Relaxed structures: Na2LiCa6N3Se3

In Na2LiCa6N3Se3, every Se atom was replaced by S or Te. Each began in the structure of Na2LiCa6N3Se3, and the atoms and the lattice relaxed within its symmetry.

Na2LiCa6N3S3 (C2/m), relaxed in PBEsol (Quantum ESPRESSO):
{"group": "C2/m", "cell": {"a": 10.755, "b": 6.625, "c": 7.927, "beta": 94.06}, "sites": [["Ca", "4f", 0.25, 0.25, 0.5], ["Ca", "8j", 0.0462, 0.2457, 0.8004], ["Li", "2d", 0, 0.5, 0.5], ["N", "2a", 0, 0, 0], ["N", "4i", 0.1477, 0.5, 0.6568], ["Na", "4i", 0.2048, 0, 0.1124], ["S", "2c", 0, 0, 0.5], ["S", "4i", 0.1737, 0.5, 0.1929]]}

Na2LiCa6N3Te3 (C2/m), relaxed in r2SCAN (VASP):
{"group": "C2/m", "cell": {"a": 11.458, "b": 6.855, "c": 8.253, "beta": 93.06}, "sites": [["Ca", "4f", 0.25, 0.25, 0.5], ["Ca", "8j", 0.0755, 0.25, 0.8264], ["Li", "2d", 0, 0.5, 0.5], ["N", "2a", 0, 0, 0], ["N", "4i", 0.1537, 0.5, 0.6534], ["Na", "4i", 0.1758, 0, 0.1607], ["Te", "2c", 0, 0, 0.5], ["Te", "4i", 0.1709, 0.5, 0.1626]]}

Na2LiCa6N3Te3 (C2/m), relaxed in PBEsol (Quantum ESPRESSO):
{"group": "C2/m", "cell": {"a": 11.364, "b": 6.785, "c": 8.174, "beta": 92.89}, "sites": [["Ca", "4f", 0.25, 0.25, 0.5], ["Ca", "8j", 0.0754, 0.25, 0.8262], ["Li", "2d", 0, 0.5, 0.5], ["N", "2a", 0, 0, 0], ["N", "4i", 0.1535, 0.5, 0.6531], ["Na", "4i", 0.176, 0, 0.1612], ["Te", "2c", 0, 0, 0.5], ["Te", "4i", 0.1706, 0.5, 0.1637]]}

Na2LiCa6N3Te3 (C2/m), held on the lattice of Na2LiCa6N3Se3, relaxed in r2SCAN (VASP):
{"group": "C2/m", "cell": {"a": 11.048, "b": 6.746, "c": 8.033, "beta": 94.85}, "sites": [["Ca", "4f", 0.25, 0.25, 0.5], ["Ca", "8j", 0.0751, 0.2502, 0.8265], ["Li", "2d", 0, 0.5, 0.5], ["N", "2a", 0, 0, 0], ["N", "4i", 0.1524, 0.5, 0.6516], ["Na", "4i", 0.1773, 0, 0.1616], ["Te", "2c", 0, 0, 0.5], ["Te", "4i", 0.1718, 0.5, 0.1614]]}

Na2LiCa6N3Te3 (C2/m), held on the lattice of Na2LiCa6N3Se3, relaxed in PBEsol (Quantum ESPRESSO):
{"group": "C2/m", "cell": {"a": 10.978, "b": 6.682, "c": 7.97, "beta": 94.56}, "sites": [["Ca", "4f", 0.25, 0.25, 0.5], ["Ca", "8j", 0.0754, 0.2503, 0.8265], ["Li", "2d", 0, 0.5, 0.5], ["N", "2a", 0, 0, 0], ["N", "4i", 0.1523, 0.5, 0.6515], ["Na", "4i", 0.1769, 0, 0.1623], ["Te", "2c", 0, 0, 0.5], ["Te", "4i", 0.1714, 0.5, 0.1624]]}
